Relaxed structures: HfZr2N3

Films of HfZr2N3 with (001) faces were cut to different thicknesses. Each has the bulk's composition, and bare surfaces. Indices refer to the conventional cell of the ordered crystal (Immm). On the cubic axes of the simpler crystal in which Zr and Hf aren't told apart, (001) is of the type {110}. The in-plane lattice was held at the bulk's, and all atoms relaxed.

The (001) surface of HfZr2N3 (Immm), 4.9 Å film, relaxed in PBE (Quantum ESPRESSO):
6
Lattice="4.5735 0 0 0 3.2358 0 0 0 16.272" pbc="T T F"
N 0 0 6.609
Zr 2.287 0 6.63
Hf 0 1.618 8.136
N 2.287 1.618 8.136
Zr 2.287 0 9.642
N 0 0 9.663

The (001) surface of HfZr2N3 (Immm), 9.7 Å film, relaxed in PBE (Quantum ESPRESSO):
12
Lattice="4.5735 0 0 0 3.2358 0 0 0 21.1323" pbc="T T F"
N 0 0 6.625
Zr 2.287 0 6.647
Hf 0 1.618 8.051
N 2.287 1.618 8.107
N 0 0 9.737
Zr 2.287 0 9.735
Zr 0 1.618 11.397
N 2.287 1.618 11.395
N 0 0 13.026
Hf 2.287 0 13.081
Zr 0 1.618 14.486
N 2.287 1.618 14.508

The (001) surface of HfZr2N3 (Immm), 14.6 Å film, relaxed in PBE (Quantum ESPRESSO):
18
Lattice="4.5735 0 0 0 3.2358 0 0 0 25.9926" pbc="T T F"
N 0 0 6.628
Zr 2.287 0 6.644
Hf 0 1.618 8.054
N 2.287 1.618 8.096
N 0 0 9.732
Zr 2.287 0 9.74
Zr 0 1.618 11.402
N 2.287 1.618 11.414
N 0 0 12.996
Hf 2.287 0 12.996
Zr 0 1.618 14.591
N 2.287 1.618 14.579
N 0 0 16.261
Zr 2.287 0 16.253
Hf 0 1.618 17.939
N 2.287 1.618 17.896
Zr 2.287 0 19.349
N 0 0 19.364

The (001) surface of HfZr2N3 (Immm), 19.4 Å film, relaxed in PBE (Quantum ESPRESSO):
24
Lattice="4.5735 0 0 0 3.2358 0 0 0 30.853" pbc="T T F"
N 0 0 6.635
Zr 2.287 0 6.643
Hf 0 1.618 8.053
N 2.287 1.618 8.095
N 0 0 9.736
Zr 2.287 0 9.748
Zr 0 1.618 11.388
N 2.287 1.618 11.416
N 0 0 12.991
Hf 2.287 0 13
Zr 0 1.618 14.608
N 2.287 1.618 14.565
Zr 2.287 0 16.245
N 0 0 16.288
Hf 0 1.618 17.853
N 2.287 1.618 17.862
N 0 0 19.437
Zr 2.287 0 19.465
Zr 0 1.618 21.105
N 2.287 1.618 21.117
N 0 0 22.758
Hf 2.287 0 22.8
Zr 0 1.618 24.21
N 2.287 1.618 24.218
